Relaxed structures: SnSi5C6

The amount of Ga in SnSi5C6 was varied, by putting it in place of one Si atom (site 3 of 5) in cells of 48 and 12 atoms. In each cell the atoms and the lattice relaxed.

Ga substituting for Si (site 3 of 5) in SnSi5C6 (P3m1), 5% Ga, relaxed in PBE (GPAW) (doubtful):
{"group": "P3m1", "cell": {"a": 6.376, "c": 15.758}, "sites": [["C", "1a", 0, 0, 0.5006], ["C", "1a", 0, 0, 0.9916], ["C", "1b", "1/3", "2/3", 0.3519], ["C", "1b", "1/3", "2/3", 0.834], ["C", "1c", "2/3", "1/3", 0.1494], ["C", "1c", "2/3", "1/3", 0.6702], ["C", "3d", 0.1667, 0.3335, 0.1505], ["C", "3d", 0.1755, 0.3509, 0.6728], ["C", "3d", 0.3335, 0.1667, 0.831], ["C", "3d", 0.3367, 0.1683, 0.3503], ["C", "3d", 0.5001, 0.0001, 0.5093], ["C", "3d", 0.5002, 0.0003, 0.9919], ["Ga", "1a", 0, 0, 0.6308], ["Si", "1a", 0, 0, 0.1119], ["Si", "1b", "1/3", "2/3", 0.4712], ["Si", "1b", "1/3", "2/3", 0.9526], ["Si", "1c", "2/3", "1/3", 0.791], ["Si", "3d", 0.003, 0.5015, 0.6319], ["Si", "3d", 0.1682, 0.3363, 0.7915], ["Si", "3d", 0.3326, 0.1663, 0.4697], ["Si", "3d", 0.3335, 0.1667, 0.9513], ["Si", "3d", 0.5, 0.0001, 0.1117], ["Sn", "1c", "2/3", "1/3", 0.2879], ["Sn", "3d", 0.1667, 0.3334, 0.2905]]}

Ga substituting for Si (site 3 of 5) in SnSi5C6 (P3m1), 20% Ga, relaxed in PBE (GPAW) (doubtful):
12
Lattice="3.2019 0 0 -1.601 2.7729 0 0 0 16.0671" pbc="T T T"
Si 0 0 1.804
C 0 1.849 2.402
Sn 0 1.849 4.61
C 1.601 0.924 5.557
Si 1.601 0.924 7.45
C 0 0 8.005
Ga 0 0 10.064
C 0 1.849 10.961
Si 0 1.849 12.818
C 1.601 0.924 13.456
Si 1.601 0.924 15.35
C 0 0 15.975
